Relaxed structures: NbTi3O8

Biaxial strain was applied to NbTi3O8 in the (001) plane. Positive strain is tensile. Indices refer to the conventional cell of the ordered crystal (Immm). On the tetragonal axes of the simpler crystal in which Ti and Nb aren't told apart, (001) is of the type {110}. The atoms and the rest of the lattice relaxed, so that the only stress is the imposed one.

NbTi3O8 (Immm), -0.5% biaxial strain in the (001) plane, relaxed in PBEsol (VASP):
{"group": "Immm", "cell": {"a": 5.899, "b": 6.526, "c": 6.621}, "sites": [["Nb", "2d", 0, 0.5, 0], ["O", "4g", 0, 0.1954, 0], ["O", "4h", 0, 0.3039, 0.5], ["O", "8m", 0.2475, 0, 0.3009], ["Ti", "2c", 0, 0, 0.5], ["Ti", "4e", 0.2465, 0.5, 0.5]]}

NbTi3O8 (Immm), -1% biaxial strain in the (001) plane, relaxed in PBEsol (VASP):
{"group": "Immm", "cell": {"a": 5.87, "b": 6.493, "c": 6.635}, "sites": [["Nb", "2d", 0, 0.5, 0], ["O", "4g", 0, 0.1953, 0], ["O", "4h", 0, 0.3034, 0.5], ["O", "8m", 0.2475, 0, 0.3003], ["Ti", "2c", 0, 0, 0.5], ["Ti", "4e", 0.2465, 0.5, 0.5]]}

NbTi3O8 (Immm), -1.5% biaxial strain in the (001) plane, relaxed in PBEsol (VASP):
{"group": "Immm", "cell": {"a": 5.84, "b": 6.46, "c": 6.65}, "sites": [["Nb", "2d", 0, 0.5, 0], ["O", "4g", 0, 0.1952, 0], ["O", "4h", 0, 0.303, 0.5], ["O", "8m", 0.2475, 0, 0.2997], ["Ti", "2c", 0, 0, 0.5], ["Ti", "4e", 0.2465, 0.5, 0.5]]}

NbTi3O8 (Immm), -1.5% biaxial strain in the (001) plane, other dimensions held, relaxed in PBEsol (VASP):
{"group": "Immm", "cell": {"a": 5.84, "b": 6.46, "c": 6.607}, "sites": [["Nb", "2d", 0, 0.5, 0], ["O", "4g", 0, 0.1955, 0], ["O", "4h", 0, 0.3029, 0.5], ["O", "8m", 0.2472, 0, 0.2996], ["Ti", "2c", 0, 0, 0.5], ["Ti", "4e", 0.2465, 0.5, 0.5]]}
